Orthorhombic KRbNiO2 from first principles

This crystal was modelled from Rb2NiO2 (I4/mmm) by replacing 50% of the Rb by K in an ordered pattern.

PBE: plane-wave DFT (our DFT code), gave the structure
HSE06: hybrid DFT (our DFT code), at the PBE geometry
PBE+U: plane-wave DFT (VASP; U = 6.2 eV on Ni d), at the PBE geometry
SevenNet-0+D3(BJ): machine-learned potential, relaxed for itself

Computing times, on virtual CPUs of a shared Intel Xeon (Granite Rapids) server
Method | k-points | One run
PBE (our DFT code) | 4×4×4 | 84 s on 2 CPUs
PBE+U (VASP) | 4×4×4 | not given
r2SCAN (our DFT code) | 4×4×4 | 2.1 min on 2 CPUs
HSE06 (our DFT code) | 2×2×2 | 4.5 min on 1 CPU
SevenNet-0+D3(BJ) | n/a | under 1 s on 1 CPU
One run is the wall time to compute the 10-atom cell from scratch, at fixed geometry with those k-points, plus any analysis of its bands, orbitals and charges, which differs between methods.

Bulk KRbNiO2 was computed with parallel spins. At its relaxed geometry under PBE, the lower of two antiparallel starts ends within 15 meV per magnetic atom, so the true order is left open.

Band gap (eV): PBE gives 1.01, HSE06 gives 3.79, PBE+U gives 2.80
Formation energy (eV/atom): PBE gives −1.144
Spin moment per atom (μB): PBE gives 0.40, HSE06 gives 0.40, PBE+U gives 0.40
Volume per atom (Å³): PBE gives 22.27, SevenNet-0+D3(BJ) gives 21.11
Bulk modulus (GPa): PBE gives 25, SevenNet-0+D3(BJ) gives 29
Shear modulus (GPa): PBE gives 13, SevenNet-0+D3(BJ) gives 14
Debye temperature from elasticity (K): PBE gives 235, SevenNet-0+D3(BJ) gives 242

In PBE the valence edge is mainly Ni d and Ni s; the conduction edge is mainly Ni d and O p.

At 0 K, PBE finds no imaginary vibration at the zone centre. Its PBE energy of mixing from Rb2NiO2 and K2NiO2 in the I4/mmm structure is +6 meV/atom.

Orthorhombic, Cmcm (No. 63), with a = 5.872 Å, b = 12.974 Å, c = 5.848 Å
O 4c (0, 0.1248, 3/4), 4c (0, 0.6131, 1/4)
Ni 4c (0, 0.7443, 1/4)
K 4c (0, 0.4005, 1/4)
Rb 4c (0, 0.0974, 1/4)

Rb has 5 O at 2.88 to 2.95 Å; K has 5 O at 2.76 to 2.95 Å.